Relaxed structures: MgNiFe4O8

In MgNiFe4O8, every Mg atom was replaced by Ca, Zn or Cd. Each began in the structure of MgNiFe4O8, and the atoms and the lattice relaxed within its symmetry.

MgNiFe4O8 (R3m), spin-polarized, not the ground state, relaxed in r2SCAN (VASP):
{"group": "R3m", "cell": {"a": 5.971, "c": 14.5}, "sites": [["Fe", "3a", 0, 0, 0.123], ["Fe", "9b", 0.1704, 0.3409, 0.3319], ["Mg", "3a", 0, 0, 0.8768], ["Ni", "3a", 0, 0, 0.5011], ["O", "3a", 0, 0, 0.2563], ["O", "3a", 0, 0, 0.7416], ["O", "9b", 0.0229, 0.5115, 0.2554], ["O", "9b", 0.1746, 0.3491, 0.0797]]}

ZnNiFe4O8 (R3m), spin-polarized, relaxed in r2SCAN (VASP):
{"group": "R3m", "cell": {"a": 5.971, "c": 14.461}, "sites": [["Fe", "3a", 0, 0, 0.123], ["Fe", "9b", 0.1698, 0.3395, 0.3322], ["Ni", "3a", 0, 0, 0.5004], ["O", "3a", 0, 0, 0.2565], ["O", "3a", 0, 0, 0.7418], ["O", "9b", 0.0239, 0.5119, 0.2551], ["O", "9b", 0.1745, 0.3491, 0.0795], ["Zn", "3a", 0, 0, 0.8777]]}

ZnNiFe4O8 (R3m), spin-polarized, relaxed in PBEsol (VASP) (doubtful):
{"group": "R3m", "cell": {"a": 5.677, "c": 14.267}, "sites": [["Fe", "3a", 0, 0, 0.8787], ["Fe", "9b", 0.169, 0.3381, 0.3336], ["Ni", "3a", 0, 0, 0.4994], ["O", "3a", 0, 0, 0.2639], ["O", "3a", 0, 0, 0.7419], ["O", "9b", 0.028, 0.514, 0.2554], ["O", "9b", 0.1822, 0.3645, 0.0745], ["Zn", "3a", 0, 0, 0.1256]]}

CdNiFe4O8 (R3m), held on the lattice of MgNiFe4O8, spin-polarized, relaxed in r2SCAN (VASP):
{"group": "R3m", "cell": {"a": 5.971, "c": 14.499}, "sites": [["Cd", "3a", 0, 0, 0.8793], ["Fe", "3a", 0, 0, 0.1243], ["Fe", "9b", 0.1693, 0.3386, 0.3331], ["Ni", "3a", 0, 0, 0.4983], ["O", "3a", 0, 0, 0.2567], ["O", "3a", 0, 0, 0.7362], ["O", "9b", 0.0463, 0.5231, 0.2562], ["O", "9b", 0.1729, 0.3457, 0.0791]]}

CdNiFe4O8 (R3m), held on the lattice of MgNiFe4O8, spin-polarized, relaxed in PBEsol (VASP) (doubtful):
{"group": "R3m", "cell": {"a": 5.688, "c": 14.286}, "sites": [["Cd", "3a", 0, 0, 0.8698], ["Fe", "3a", 0, 0, 0.1208], ["Fe", "9b", 0.0089, 0.5045, 0], ["Ni", "3a", 0, 0, 0.5014], ["O", "3a", 0, 0, 0.2574], ["O", "3a", 0, 0, 0.727], ["O", "9b", 0.0471, 0.5236, 0.262], ["O", "9b", 0.1809, 0.3618, 0.0791]]}
